Crystal record: NdNi6Cu3Zn2 (P63/mmc)

The starting structure is that of Mg2PrCu9 (P63/mmc), with Pr replaced by Nd, the Cu on one of its sites replaced by Ni, and Mg replaced by Zn.

VASP relaxed the atoms and the lattice in PBE, with PBE PAW potentials (Ni_pv, Cu, Zn, Nd_3), a 520 eV cutoff, Gaussian smearing of 0.1 eV and 6×6×2 k-points along the computed cell's own vectors. The spins are collinear and spin–orbit coupling is left out, so no moment has an orbital part. An atom's moment is the part within a sphere round it, so the atoms' moments needn't add up to the cell's.

Computing times, on virtual CPUs of a shared server
Method | k-points | Work | Runs | Total CPU time
PBE (VASP) | 6×6×2 | 1 cell of 24 atoms, relaxed | 4 | 6.4 h
A total includes any relaxation, mostly from another method's geometry, and further runs for band edges, spin states, other properties or references, whose cells and meshes can differ.

The 4f electrons of Nd are frozen in the core, as in Nd³⁺, so no computed moment includes theirs. By Hund's rules the free ion has 3.27 μB, from spin and orbit together, and a crystal's field can lower that. The PBE formation energy is against the pure elements, each relaxed by the same method, and has no fitted corrections. In a test on known compounds, such values lay typically 0.05 eV per atom from measured enthalpies, and over 0.18 in one case of ten. It doesn't show whether the crystal is stable against other compounds.

The crystal is hexagonal, P63/mmc (No. 194), with a = 4.925 Å, c = 15.420 Å. These and the sites are of the conventional cell, and the computed one has 24 atoms.

Element | Site | Position | Spin moment in PBE, without the 4f electrons of Nd (μB)
Ni | 12k | 0.1703, 0.3406, 0.1190 | 0.00
Cu | 2c | 1/3, 2/3, 1/4 | 0.00
Cu | 2b | 0, 0, 1/4 | 0.00
Cu | 2a | 0, 0, 0 | 0.00
Zn | 4f | 2/3, 1/3, 0.0332 | 0.00
Nd | 2d | 2/3, 1/3, 1/4 | 0.00

Net spin moment of the 24-atom cell, without the 4f electrons of Nd: PBE gives 0.00 μB
Formation energy: PBE gives −0.127 eV/atom
Volume: PBE gives 13.49 Å³ per atom

In PBE the state given has no atom with a moment of 0.1 μB or more, and no gap or one of under 0.1 eV. Its spins started with sizes of 1.5 μB on Ni. The crystal was first relaxed from a start with parallel spins, and two other patterns of signs were then tried at that geometry. Both ended with much the same moments as the first. An order that wasn't tried may lie lower. The relaxation kept the symmetry of the atoms and their starting spins. Any distortions of under 0.02 Å were then averaged out.